Relaxed structures: Ga5P3As2

In Ga5P3As2, one As atom in 6 (site 2 of 2) was replaced by Ge, Se or Te. All runs used one cell of 30 atoms, in which the atoms and the lattice relaxed.

Ga5P3As2 (Cm), relaxed in r2SCAN:
{"group": "Cm", "cell": {"a": 12.982, "b": 3.914, "c": 9.587, "beta": 119.49}, "sites": [["As", "2a", 0.0983, 0.5, 0.6456], ["As", "2a", 0.2011, 0, 0.0537], ["Ga", "2a", 0.0999, 0.5, 0.3914], ["Ga", "2a", 0.2033, 0, 0.8006], ["Ga", "2a", 0.3058, 0.5, 0.2097], ["Ga", "2a", 0.3956, 0, 0.6005], ["Ga", "2a", 0.4956, 0.5, 0.9979], ["P", "2a", 0.0004, 0, 0.2477], ["P", "2a", 0.3001, 0.5, 0.4526], ["P", "2a", 0.3999, 0, 0.8502]]}

Ga5P3As2 (Cm), relaxed in r2SCAN+D3(BJ)-ATM:
{"group": "Cm", "cell": {"a": 12.936, "b": 3.9, "c": 9.552, "beta": 119.49}, "sites": [["As", "2a", 0.0982, 0.5, 0.6455], ["As", "2a", 0.2011, 0, 0.0537], ["Ga", "2a", 0.0999, 0.5, 0.3914], ["Ga", "2a", 0.2033, 0, 0.8006], ["Ga", "2a", 0.3059, 0.5, 0.2098], ["Ga", "2a", 0.3956, 0, 0.6005], ["Ga", "2a", 0.4956, 0.5, 0.9978], ["P", "2a", 0.0004, 0, 0.2477], ["P", "2a", 0.3001, 0.5, 0.4526], ["P", "2a", 0.4, 0, 0.8503]]}

Ge substituting for As (site 2 of 2) in Ga5P3As2 (Cm), 1 in 6, relaxed in r2SCAN:
30
Lattice="-6.514 -5.8407 -0.0107 -6.514 5.8407 -0.0107 4.7237 0 -8.359" pbc="T T T"
As 0.571 -1.958 -7.92
Ge -5.96 0 -7.95
As 0.571 1.958 -7.92
Ga -5.296 -1.909 -6.615
Ga 1.204 0 -6.597
Ga -5.296 1.909 -6.615
P -2.951 -1.954 -6.298
P 3.543 0 -6.294
P -2.951 1.954 -6.298
Ga -2.325 -3.901 -5.098
Ga -2.336 0 -5.1
Ga -2.325 3.901 -5.098
P -6.528 -1.95 -4.588
P -0.028 0 -4.579
P -6.528 1.95 -4.588
Ga -5.977 0 -3.353
Ga -5.988 -3.897 -3.339
Ga -5.988 3.897 -3.339
As -3.563 -3.906 -2.985
As -3.558 0 -2.976
As -3.563 3.906 -2.985
Ga -2.929 -1.959 -1.676
Ga -2.929 1.959 -1.676
Ga -9.435 0 -1.648
P -7.133 -3.896 -1.264
P -7.105 0 -1.277
P -7.133 3.896 -1.264
Ga -6.563 -1.949 -0.034
Ga -0.019 0 -0.013
Ga -6.563 1.949 -0.034

Ge substituting for As (site 2 of 2) in Ga5P3As2 (Cm), 1 in 6, relaxed in PBEsol:
30
Lattice="-6.4967 -5.8327 -0.0138 -6.4967 5.8327 -0.0138 4.7071 0 -8.3367" pbc="T T T"
As 0.566 -1.955 -7.896
Ge -5.948 0 -7.927
As 0.566 1.955 -7.896
Ga -5.286 -1.907 -6.602
Ga 1.198 0 -6.58
Ga -5.286 1.907 -6.602
P -2.946 -1.952 -6.284
P 3.534 0 -6.278
P -2.946 1.952 -6.284
Ga -2.317 -3.895 -5.092
Ga -2.331 0 -5.095
Ga -2.317 3.895 -5.092
P -6.511 -1.948 -4.577
P -0.031 0 -4.565
P -6.511 1.948 -4.577
Ga -5.977 -3.892 -3.333
Ga -5.964 0 -3.35
Ga -5.977 3.892 -3.333
As -3.555 -3.903 -2.982
As -3.549 0 -2.972
As -3.555 3.903 -2.982
Ga -2.923 -1.957 -1.673
Ga -9.411 0 -1.651
Ga -2.923 1.957 -1.673
P -7.114 -3.891 -1.262
P -7.086 0 -1.275
P -7.114 3.891 -1.262
Ga -6.546 -1.946 -0.038
Ga -0.022 0 -0.017
Ga -6.546 1.946 -0.038

Se substituting for As (site 2 of 2) in Ga5P3As2 (Cm), 1 in 6, relaxed in r2SCAN:
30
Lattice="-6.5024 -5.8854 -0.0221 -6.5024 5.8854 -0.0221 4.7006 0 -8.3613" pbc="T T T"
As 0.558 -1.96 -7.928
Se -5.937 0 -7.945
As 0.558 1.96 -7.928
Ga -5.287 -2.033 -6.585
Ga 1.191 0 -6.611
Ga -5.287 2.033 -6.585
P -2.956 -1.952 -6.31
P -9.461 0 -6.327
P -2.956 1.952 -6.31
Ga -2.343 -3.922 -5.116
Ga -2.343 0 -5.097
Ga -2.343 3.922 -5.116
P -6.537 -1.953 -4.597
P -0.03 0 -4.583
P -6.537 1.953 -4.597
Ga -5.987 -3.929 -3.377
Ga -5.974 0 -3.361
Ga -5.987 3.929 -3.377
As -3.564 -3.91 -2.986
As -3.552 0 -2.967
As -3.564 3.91 -2.986
Ga -9.378 0 -1.803
Ga -2.912 -1.96 -1.679
Ga -2.912 1.96 -1.679
P -7.096 -3.912 -1.283
P -7.097 0 -1.269
P -7.096 3.912 -1.283
Ga -6.553 -1.962 -0.039
Ga -0.152 0 -0.048
Ga -6.553 1.962 -0.039

Se substituting for As (site 2 of 2) in Ga5P3As2 (Cm), 1 in 6, relaxed in PBEsol:
30
Lattice="-6.4884 -5.8677 -0.0235 -6.4884 5.8677 -0.0235 4.6887 0 -8.3504" pbc="T T T"
As 0.555 -1.953 -7.918
Se -5.927 0 -7.937
As 0.555 1.953 -7.918
Ga -5.278 -2.023 -6.577
Ga 1.19 0 -6.599
Ga -5.278 2.023 -6.577
P -2.949 -1.946 -6.304
P -9.44 0 -6.323
P -2.949 1.946 -6.304
Ga -2.339 -3.91 -5.113
Ga -2.336 0 -5.094
Ga -2.339 3.91 -5.113
P -6.527 -1.946 -4.591
P -0.03 0 -4.576
P -6.527 1.946 -4.591
Ga -5.976 -3.916 -3.375
Ga -5.967 0 -3.357
Ga -5.976 3.916 -3.375
As -3.557 -3.895 -2.986
As -3.547 0 -2.969
As -3.557 3.895 -2.986
Ga -9.362 0 -1.799
Ga -2.903 -1.952 -1.675
Ga -2.903 1.952 -1.675
P -7.078 -3.899 -1.284
P -7.083 0 -1.268
P -7.078 3.899 -1.284
Ga -6.54 -1.956 -0.04
Ga -0.147 0 -0.048
Ga -6.54 1.956 -0.04

Te substituting for As (site 2 of 2) in Ga5P3As2 (Cm), 1 in 6, relaxed in r2SCAN:
30
Lattice="-6.5598 -5.9038 -0.014 -6.5598 5.9038 -0.014 4.7527 0 -8.3807" pbc="T T T"
Te -5.983 0 -7.954
As 0.564 -1.951 -7.946
As 0.564 1.951 -7.946
Ga 1.188 0 -6.618
Ga -5.286 -2.137 -6.519
Ga -5.286 2.137 -6.519
P -2.949 -1.968 -6.313
P 3.546 0 -6.285
P -2.949 1.968 -6.313
Ga -2.333 -3.934 -5.13
Ga -2.351 0 -5.105
Ga -2.333 3.934 -5.13
P -6.588 -1.972 -4.567
P -0.037 0 -4.587
P -6.588 1.972 -4.567
Ga -6.042 -3.954 -3.355
Ga -5.992 0 -3.36
Ga -6.042 3.954 -3.355
As -3.597 -3.912 -3.02
As -3.569 0 -2.975
As -3.597 3.912 -3.02
Ga -9.388 0 -1.902
Ga -2.95 -1.977 -1.684
Ga -2.95 1.977 -1.684
P -7.191 -3.917 -1.28
P -7.131 0 -1.278
P -7.191 3.917 -1.28
Ga -0.268 0 -0.057
Ga -6.61 -1.971 -0.034
Ga -6.61 1.971 -0.034

Te substituting for As (site 2 of 2) in Ga5P3As2 (Cm), 1 in 6, relaxed in PBEsol:
30
Lattice="-6.5309 -5.8993 -0.0109 -6.5309 5.8993 -0.0109 4.7358 0 -8.3795" pbc="T T T"
As 0.566 -1.949 -7.941
Te -5.95 0 -7.947
As 0.566 1.949 -7.941
Ga 1.189 0 -6.612
Ga -5.263 -2.133 -6.511
Ga -5.263 2.133 -6.511
P -2.929 -1.966 -6.31
P 3.54 0 -6.282
P -2.929 1.966 -6.31
Ga -2.322 -3.929 -5.132
Ga -2.34 0 -5.104
Ga -2.322 3.929 -5.132
P -6.556 -1.97 -4.558
P -0.032 0 -4.586
P -6.556 1.97 -4.558
Ga -6.02 -3.952 -3.353
Ga -5.968 0 -3.355
Ga -6.02 3.952 -3.353
As -3.579 -3.906 -3.02
As -3.55 0 -2.973
As -3.579 3.906 -3.02
Ga -9.352 0 -1.894
Ga -2.936 -1.976 -1.681
Ga -2.936 1.976 -1.681
P -7.152 -3.913 -1.276
P -7.096 0 -1.273
P -7.152 3.913 -1.276
Ga -0.265 0 -0.056
Ga -6.587 -1.969 -0.033
Ga -6.587 1.969 -0.033

Te substituting for As (site 2 of 2) in Ga5P3As2 (Cm), 1 in 6, relaxed in r2SCAN+D3(BJ)-ATM:
30
Lattice="-6.5334 -5.8821 -0.0081 -6.5334 5.8821 -0.0081 4.7411 0 -8.3484" pbc="T T T"
As 0.569 -1.943 -7.912
Te -5.953 0 -7.916
As 0.569 1.943 -7.912
Ga 1.19 0 -6.588
Ga -5.26 -2.129 -6.485
Ga -5.26 2.129 -6.485
P -2.93 -1.96 -6.284
P 3.54 0 -6.259
P -2.93 1.96 -6.284
Ga -2.319 -3.919 -5.107
Ga -2.337 0 -5.081
Ga -2.319 3.919 -5.107
P -0.033 0 -4.567
P -6.557 -1.964 -4.541
P -6.557 1.964 -4.541
Ga -6.016 -3.94 -3.334
Ga -5.965 0 -3.339
Ga -6.016 3.94 -3.334
As -3.581 -3.898 -3.005
As -3.551 0 -2.96
As -3.581 3.898 -3.005
Ga -9.349 0 -1.884
Ga -2.937 -1.97 -1.674
Ga -2.937 1.97 -1.674
P -7.16 -3.901 -1.267
P -7.1 0 -1.266
P -7.16 3.901 -1.267
Ga -0.268 0 -0.055
Ga -6.584 -1.963 -0.029
Ga -6.584 1.963 -0.029

Te substituting for As (site 2 of 2) in Ga5P3As2 (Cm), 1 in 6, relaxed in HSE06:
30
Lattice="-6.5735 -5.9129 -0.0042 -6.5735 5.9129 -0.0042 4.7753 0 -8.4131" pbc="T T T"
As 0.579 -1.953 -7.973
Te -5.984 0 -7.975
As 0.579 1.953 -7.973
Ga 1.203 0 -6.635
Ga -5.291 -2.137 -6.532
Ga -5.291 2.137 -6.532
P -2.946 -1.97 -6.329
P 3.567 0 -6.308
P -2.946 1.97 -6.329
Ga -2.331 -3.939 -5.14
Ga -2.348 0 -5.113
Ga -2.331 3.939 -5.14
P -6.593 -1.974 -4.573
P -0.029 0 -4.603
P -6.593 1.974 -4.573
Ga -6.052 -3.96 -3.356
Ga -6.001 0 -3.357
Ga -6.052 3.96 -3.356
As -3.6 -3.919 -3.027
As -3.572 0 -2.982
As -3.6 3.919 -3.027
Ga -9.404 0 -1.888
Ga -2.954 -1.98 -1.685
Ga -2.954 1.98 -1.685
P -7.202 -3.924 -1.273
P -7.141 0 -1.27
P -7.202 3.924 -1.273
Ga -0.269 0 -0.051
Ga -6.625 -1.974 -0.022
Ga -6.625 1.974 -0.022
